Relaxed structures: WRu5

The outermost plane of Ru on both faces of a (10-10) film of WRu5 was replaced by Co, Cu or Ir. The film has 12 atoms in its cell. They relaxed, at the in-plane lattice that an earlier step gave it.

A (10-10) film of WRu5, about 8 Å thick ({11-20} on the underlying hexagonal axes), relaxed in PBEsol:
12
Lattice="4.7089 0 0 0 4.2809 0 0 0 19.8464" pbc="T T F"
Ru 0.043 0 6.637
Ru 1.528 2.14 6.594
W 2.353 0 7.848
Ru 3.928 2.14 7.921
Ru 4.704 0 9.261
Ru 1.57 2.14 9.251
Ru 2.35 0 10.585
Ru 3.924 2.14 10.596
Ru 1.574 2.14 11.925
W 4.708 0 11.999
Ru 2.398 0 13.209
Ru 3.882 2.14 13.252

A (10-10) film of WRu5, about 8 Å thick ({11-20} on the underlying hexagonal axes), with Co for the outermost Ru, spin-polarized, relaxed in PBEsol:
12
Lattice="4.7089 0 0 0 4.2809 0 0 0 19.6574" pbc="T T F"
Co 0.176 0 6.668
Co 1.407 2.14 6.681
W 2.369 0 7.791
Ru 3.91 2.14 7.763
Ru 0.018 0 9.188
Ru 1.538 2.14 9.21
Ru 3.892 2.14 10.447
Ru 2.372 0 10.47
W 0.015 0 11.866
Ru 1.556 2.14 11.895
Co 2.531 0 12.99
Co 3.761 2.14 12.977

A (10-10) film of WRu5, about 8 Å thick ({11-20} on the underlying hexagonal axes), with Cu for the outermost Ru, relaxed in PBEsol:
12
Lattice="4.7089 0 0 0 4.2809 0 0 0 19.6574" pbc="T T F"
Cu 0.099 0 6.571
Cu 1.465 2.14 6.603
W 2.4 0 7.846
Ru 3.891 2.14 7.773
Ru 0.042 0 9.207
Ru 1.521 2.14 9.25
Ru 3.876 2.14 10.407
Ru 2.396 0 10.451
W 0.045 0 11.812
Ru 1.537 2.14 11.884
Cu 2.454 0 13.086
Cu 3.819 2.14 13.055

A (10-10) film of WRu5, about 8 Å thick ({11-20} on the underlying hexagonal axes), with Ir for the outermost Ru, relaxed in PBEsol:
12
Lattice="4.7089 0 0 0 4.2809 0 0 0 19.6574" pbc="T T F"
Ir 4.705 0 6.516
Ir 1.574 2.14 6.485
W 2.376 0 7.762
Ru 3.919 2.14 7.853
Ru 4.701 0 9.177
Ru 1.56 2.14 9.156
Ru 2.347 0 10.481
Ru 3.915 2.14 10.502
Ru 1.564 2.14 11.804
W 0.021 0 11.896
Ir 2.351 0 13.142
Ir 3.929 2.14 13.173
